Magnetic moments of ZnFeAlO4 (Imma)

The starting structure is that of ZnFeGaO4 (Imma), with Ga replaced by Al.

Method
VASP relaxed the atoms and the lattice in PBE+U, with PBE PAW potentials (O, Al, Fe_pv, Zn), a 520 eV cutoff, Gaussian smearing of 0.05 eV, U = 5.3 eV on Fe d and 5×5×5 k-points along the computed cell's own vectors. r2SCAN was run once at that geometry, with no U, from the same starting spins. The spins are collinear and spin–orbit coupling is left out, so no moment has an orbital part. An atom's moment is the part within a sphere round it, so the atoms' moments needn't add up to the cell's. In a test, such moments on V to Ni lay typically 0.2 to 0.4 μB from measured ordered moments. In a test, a search of spin orders like the one below ended with antiparallel spins for three in four known antiferromagnets, and with parallel ones for seven in eight ferromagnets.

Computing times, on virtual CPUs of a shared server
Method | k-points | Work | Runs | Total CPU time
PBE+U (VASP) | 5×5×5 | 1 cell of 28 atoms, relaxed | 6 | 3.8 h
r2SCAN (VASP) | 5×5×5 | 1 cell of 28 atoms, fixed geometry | 1 | 2.6 h
A total includes any relaxation, mostly from another method's geometry, and further runs for band edges, spin states, other properties or references, whose cells and meshes can differ.

The PBE+U formation energy is against the pure elements, each relaxed by the same method but with no U on Fe. It includes the fitted corrections of Wang et al. (2021) that the Materials Project uses: −0.687 eV for each O and −2.256 eV for each Fe. In a test on known compounds, such values lay typically 0.05 eV per atom from measured enthalpies, and over 0.18 in one case of ten. It doesn't show whether the crystal is stable against other compounds.

Structure
The crystal is orthorhombic (Imma). Its 28-atom cell in extended XYZ format, in Å:
28
Lattice="2.9298 2.9733 -4.1949 -2.9298 2.9733 4.1949 8.7893 2.9733 4.1949" pbc="T T T"
O 1.368 4.46 4.366
O 1.562 1.487 0.171
O 1.562 4.46 -0.171
O 4.298 4.46 -0.171
O 2.93 6.139 2.04
O 2.93 2.78 2.04
O 0 2.78 2.155
O 2.93 3.166 -2.04
O 7.227 4.46 4.366
O 4.492 4.46 4.366
O 7.422 4.46 -0.171
O 7.227 7.433 4.024
O 8.789 6.139 2.04
O 5.86 5.754 6.234
O 5.86 2.78 2.155
O 5.86 6.139 2.155
Al 1.465 1.487 2.097
Al -1.465 1.487 2.097
Al 4.395 4.46 6.292
Al 4.395 1.487 2.097
Fe 2.93 2.973 0
Fe 0 2.973 4.195
Fe 5.86 5.947 4.195
Fe 5.86 2.973 4.195
Zn 2.93 4.46 3.141
Zn 0 4.46 1.054
Zn 8.789 4.46 3.141
Zn 5.86 4.46 1.054

Spin moments in μB, in the same order of atoms:
PBE+U: 0.16 0.17 0.16 0.17 0.08 0.08 0.08 0.08 −0.16 −0.17 −0.16 −0.17 −0.08 −0.08 −0.08 −0.08 0.00 0.00 0.00 0.00 4.30 4.30 −4.30 −4.30 0.01 0.01 −0.01 −0.01
r2SCAN: 0.21 0.21 0.21 0.21 0.10 0.10 0.10 0.10 −0.21 −0.21 −0.21 −0.21 −0.10 −0.10 −0.10 −0.10 0.00 0.00 0.00 0.00 4.14 4.14 −4.14 −4.14 0.01 0.01 −0.01 −0.01

Results
Net spin moment of the 28-atom cell: PBE+U gives 0.00 μB, r2SCAN gives 0.00 μB
Formation energy: PBE+U gives −2.375 eV/atom
Volume: PBE+U gives 10.44 Å³ per atom

In PBE+U the state given has antiparallel spins that cancel, and a gap at the computed k-points. Its spins started with sizes of 5 μB on Fe. The cell was doubled to hold this order. The crystal was first relaxed from a start with parallel spins, and two other patterns of signs were then tried at that geometry. The lower lay 9 meV per atom of Fe below the first state, so it was relaxed in its turn and is the one given. The first had parallel spins, with a net moment of 20.00 μB for this cell. So small a difference leaves the true order open. The relaxation kept the symmetry of the atoms and their starting spins. Any distortions of under 0.02 Å were then averaged out.